Relaxed structures: Hf2Ti3NbN6

The amount of C in Hf2Ti3NbN6 was varied, by putting it in place of one N atom (next to 3 Hf and 3 Ti) in cells of 24 and 12 atoms. In each cell the atoms and the lattice relaxed.

C substituting for N (next to 3 Hf and 3 Ti) in Hf2Ti3NbN6 (C2/m), 8.33% C, relaxed in r2SCAN (VASP):
24
Lattice="-3.1015 -1.7834 5.0581 -3.1036 1.7833 -5.0594 -1.5514 -8.0563 0.0094" pbc="T T T"
N -3.109 0.309 -4.644
Hf -4.65 -4.191 -3.405
Nb -3.013 0.88 -2.54
N -1.547 -0.655 -2.081
N -4.659 -0.583 -2.094
Hf -3.103 -2.081 -1.656
N -4.659 -3.607 -1.231
N -1.547 -3.611 -1.231
Ti -3.096 -5.119 -0.859
Ti -6.212 -5.089 -0.812
N -4.655 -6.583 -0.421
Ti -6.217 -8.059 0.038
Ti -3.094 -8.037 -0.023
N -3.101 -1.469 0.434
Ti -1.522 -2.973 0.847
Ti -4.681 -2.964 0.865
C -6.208 -4.428 1.224
N -3.098 -4.447 1.238
Hf -4.657 -5.967 1.652
N -3.104 -7.487 2.106
N -6.203 -7.409 2.094
Nb -4.745 -8.947 2.55
Hf -3.1 -3.858 3.41
N -4.65 -8.358 4.643

C substituting for N (next to 3 Hf and 3 Ti) in Hf2Ti3NbN6 (C2/m), 8.33% C, relaxed in PBEsol (VASP):
24
Lattice="-3.0831 -1.7665 5.0224 -3.0835 1.7668 -5.0225 -1.5412 -7.9909 0.006" pbc="T T T"
N -3.086 0.308 -4.602
Hf -4.621 -4.16 -3.378
Nb -3.034 0.873 -2.516
N -4.629 -0.576 -2.082
N -1.538 -0.622 -2.077
Hf -3.083 -2.063 -1.645
N -4.627 -3.589 -1.213
N -1.539 -3.592 -1.214
Ti -3.081 -5.071 -0.842
Ti -6.17 -5.049 -0.812
N -4.625 -6.53 -0.424
Ti -6.173 -7.987 0.02
Ti -3.076 -7.978 -0.018
N -3.081 -1.452 0.436
Ti -4.645 -2.94 0.849
Ti -1.52 -2.946 0.838
C -6.168 -4.385 1.207
N -3.08 -4.4 1.218
Hf -4.627 -5.922 1.644
N -6.165 -7.378 2.085
N -3.084 -7.429 2.091
Nb -4.676 -8.875 2.529
Hf -3.082 -3.827 3.382
N -4.624 -8.289 4.603

C substituting for N (next to 3 Hf and 3 Ti) in Hf2Ti3NbN6 (C2/m), 16.7% C, relaxed in r2SCAN (VASP):
12
Lattice="-3.1053 0 0 0 -1.7855 5.0721 1.5527 8.0672 -0.0093" pbc="T T T"
N -1.553 6.615 0.42
Ti 0 5.077 0.856
C -1.553 3.632 1.219
Hf 0 2.081 1.651
N -1.553 0.579 2.097
Nb -1.553 7.159 2.552
N 0 5.664 2.96
Hf -1.553 4.202 3.395
N 0 2.666 3.834
Ti -1.553 1.177 4.257
N 0 -0.296 4.647
Ti -1.553 -1.758 5.026

C substituting for N (next to 3 Hf and 3 Ti) in Hf2Ti3NbN6 (C2/m), 16.7% C, relaxed in PBEsol (VASP):
12
Lattice="-3.0848 0 0 0 -1.7727 5.0355 1.5424 8.0116 -0.0083" pbc="T T T"
N -1.542 6.567 0.424
Ti 0 5.05 0.843
C -1.542 3.614 1.202
Hf 0 2.067 1.642
N -1.542 0.569 2.086
Nb -1.542 7.111 2.523
N 0 5.638 2.941
Hf -1.542 4.172 3.374
N 0 2.639 3.814
Ti -1.542 1.171 4.219
N 0 -0.299 4.606
Ti -1.542 -1.752 5.007
